Computed properties of RuPt5Ag4Cu4 (P1)

This crystal was modelled from Co3Ag2Cu2 (C2/m; itself made from Ag by substitution) by replacing Co by Pt, then replacing 16.7% of the Pt by Ru in an ordered pattern.

How was it computed?
The DFT code relaxed the cell in PBEsol, with the DFT code's soft PAW datasets, plane waves to 420 eV, Gaussian smearing of 0.1 eV. A copy was also relaxed with the hybrid HSE06 and the machine-learned potential SevenNet-l3i5.

Computing times, on virtual CPUs of a shared AMD EPYC server
Method | k-points | One run
PBEsol | 7×6×4 | 2.4 min on 2 CPUs
r2SCAN | 7×6×4 | 1.9 min on 2 CPUs
HSEsol | 7×6×4 | 7.6 min on 12 CPUs
HSE06 | 7×6×4 | 3.4 min on 16 CPUs
SevenNet-l3i5 | n/a | under 1 s on 1 CPU
One run is the wall time to compute the 14-atom cell from scratch, at fixed geometry with those k-points, plus any analysis of its bands, orbitals and charges, which differs between methods.

HSE06 tends to make a metal's bands too wide and its moments too large, so a GGA is often nearer to measurement. The density of states is a broadened average over interpolated bands, and can be 20% or more from the value at the Fermi level itself.

Where are the atoms?
The crystal is triclinic (P1). Its primitive cell in POSCAR format:
RuPt5Ag4Cu4
1.0
-4.5116 1.3799 -0.0422
-0.0102 5.4862 -0.0024
0.747 -2.7409 -8.1314
Ru Pt Cu Ag
1 5 4 4
Direct
0.4327 0.0759 0.3688
0.4333 0.5707 0.3562
0.9982 0.998 0.4917
0.0048 0.4953 0.4951
0.5682 0.9285 0.6431
0.5695 0.4296 0.6443
0.1435 0.3516 0.7748
0.1446 0.8517 0.7754
0.8493 0.6502 0.2209
0.8515 0.146 0.2219
0.7231 0.2833 0.9306
0.7249 0.7842 0.9316
0.279 0.7195 0.0725
0.2776 0.2156 0.073

What does the calculation predict?
Property | Method and value
Formation energy (eV/atom) | PBEsol gives 0.033, HSE06 gives 0.003, SevenNet-l3i5 gives 0.015
Volume per atom (Å³) | PBEsol gives 14.38, HSE06 gives 14.86, SevenNet-l3i5 gives 15.16
Bulk modulus (GPa) | SevenNet-l3i5 gives 160
Density of states within 0.4 eV of E_F (states/eV per atom) | PBEsol gives 0.64, HSE06 gives 0.43

It has no band gap in PBEsol, and the states at the Fermi level are mainly Pt d and Ru d. It has none in HSEsol or HSE06 either.

What is known of its stability?
At 0 K, SevenNet-l3i5 finds no imaginary vibration in a supercell of 56 atoms. In PBEsol it is unstable against its elements.